Relaxed structures: MoReSTe3

In MoReSTe3, every Mo atom was replaced by Nb, Sn or W. Each began in the structure of MoReSTe3, and the atoms and the lattice relaxed within its symmetry.

MoReSTe3 (P3m1), unstable to distortion according to a learned potential, relaxed in r2SCAN+rVV10 (VASP):
{"group": "P3m1", "cell": {"a": 3.501, "c": 13.467}, "sites": [["Mo", "1a", 0, 0, 0.7427], ["Re", "1c", "2/3", "1/3", 0.2688], ["S", "1a", 0, 0, 0.3665], ["Te", "1a", 0, 0, 0.1371], ["Te", "1c", "2/3", "1/3", 0.6078], ["Te", "1c", "2/3", "1/3", 0.8771]]}

MoReSTe3 (P3m1), unstable to distortion according to a learned potential, relaxed in rev-vdW-DF2 (VASP):
{"group": "P3m1", "cell": {"a": 3.478, "c": 13.372}, "sites": [["Mo", "1a", 0, 0, 0.7439], ["Re", "1c", "2/3", "1/3", 0.2687], ["S", "1a", 0, 0, 0.3685], ["Te", "1a", 0, 0, 0.1315], ["Te", "1c", "2/3", "1/3", 0.6063], ["Te", "1c", "2/3", "1/3", 0.8811]]}

NbReSTe3 (P3m1), unstable to distortion according to a learned potential, relaxed in rev-vdW-DF2 (VASP):
{"group": "P3m1", "cell": {"a": 3.535, "c": 13.213}, "sites": [["Nb", "1a", 0, 0, 0.7467], ["Re", "1c", "2/3", "1/3", 0.2656], ["S", "1a", 0, 0, 0.3654], ["Te", "1a", 0, 0, 0.1293], ["Te", "1c", "2/3", "1/3", 0.6031], ["Te", "1c", "2/3", "1/3", 0.8899]]}

SnReSTe3 (P3m1), unstable to distortion according to a learned potential, relaxed in rev-vdW-DF2 (VASP):
{"group": "P3m1", "cell": {"a": 3.3, "c": 15.811}, "sites": [["Re", "1c", "2/3", "1/3", 0.2669], ["S", "1a", 0, 0, 0.357], ["Sn", "1a", 0, 0, 0.7426], ["Te", "1a", 0, 0, 0.1385], ["Te", "1c", "2/3", "1/3", 0.564], ["Te", "1c", "2/3", "1/3", 0.9311]]}

WReSTe3 (P3m1), unstable to distortion according to a learned potential, relaxed in r2SCAN+rVV10 (VASP):
{"group": "P3m1", "cell": {"a": 3.504, "c": 13.48}, "sites": [["Re", "1c", "2/3", "1/3", 0.269], ["S", "1a", 0, 0, 0.3666], ["Te", "1a", 0, 0, 0.1378], ["Te", "1c", "2/3", "1/3", 0.6073], ["Te", "1c", "2/3", "1/3", 0.877], ["W", "1a", 0, 0, 0.7424]]}
